Crystal record: TlAlPAs (Pmm2)

TlAlPAs was modelled from InAlPAs (Pmm2; itself made from AlAs by substitution) by replacing In by Tl.

The geometry is from PBEsol (GPAW, 550 eV cutoff) under symmetry constraints. Single-point runs followed with G0W0@PBE (ABINIT). Values from the machine-learned potential PET-OMAD-S follow a separate relaxation.

Computing times, on virtual CPUs of a shared server
Method | k-points | One run
PBEsol (GPAW) | 9×9×6 | 2.2 min on 2 CPUs
r2SCAN (VASP) | 9×9×6 | not given
HSE06 (VASP) | 5×5×4 | not given
G0W0@PBE (ABINIT) | 4×4×3 | not given
PET-OMAD-S | n/a | under 1 s on 1 CPU
One run is the wall time to compute the 4-atom cell from scratch, at fixed geometry with those k-points, plus any analysis of its bands, orbitals and charges, which differs between methods.

The G0W0@PBE gap is rough, as its k-mesh is coarse. Spin-orbit coupling is left out of the properties listed below, though the crystal holds Tl. The formation energy's elemental references include orthorhombic P.

The crystal is orthorhombic (Pmm2). Its primitive cell in POSCAR format:
TlAlPAs
1.0
0 4.1351 0
4.0998 0 0
0 0 -5.8348
Al P As Tl
1 1 1 1
Direct
0.5 0.5 0.4917
0.5 0 0.2765
0 0.5 0.7222
0 0 0.0095

Al has 2 As at 2.47 and 2 P at 2.40 Å; Tl has 2 As at 2.65 and 2 P at 2.59 Å.

At 0 K, PBEsol finds no imaginary vibration at the zone centre.

Property | Method and value
Band gap (eV) | PBEsol gives 0.14, G0W0@PBE gives 0.55
Formation energy (eV/atom) | PBEsol gives −0.147, PET-OMAD-S gives −0.122
Volume per atom (Å³) | PBEsol gives 24.73, PET-OMAD-S gives 24.82
Bulk modulus (GPa) | PET-OMAD-S gives 62
Shear modulus (GPa) | PET-OMAD-S gives 28
Debye temperature from elasticity (K) | PET-OMAD-S gives 254

The PBEsol gap is so narrow that the bands may be crossed or inverted. Local-orbital BLYP in the program SIESTA disagrees on the volume per atom, giving 27.72 Å³. The hybrid HSE06 in the program VASP disagrees on the band gap, giving 0.85 eV.